Relaxed structures: Pt3Al

In Pt3Al, one Pt atom in 24 (site 3 of 3) was replaced by Sn or Bi. All runs used one cell of 32 atoms, in which the atoms and the lattice relaxed.

Pt3Al (P4/mbm), relaxed in HSE12s:
{"group": "P4/mbm", "cell": {"a": 5.451, "c": 7.832}, "sites": [["Al", "4f", 0, 0.5, 0.262], ["Pt", "4e", 0, 0, 0.2464], ["Pt", "4g", 0.1913, 0.3087, 0], ["Pt", "4h", 0.2367, 0.7367, 0.5]]}
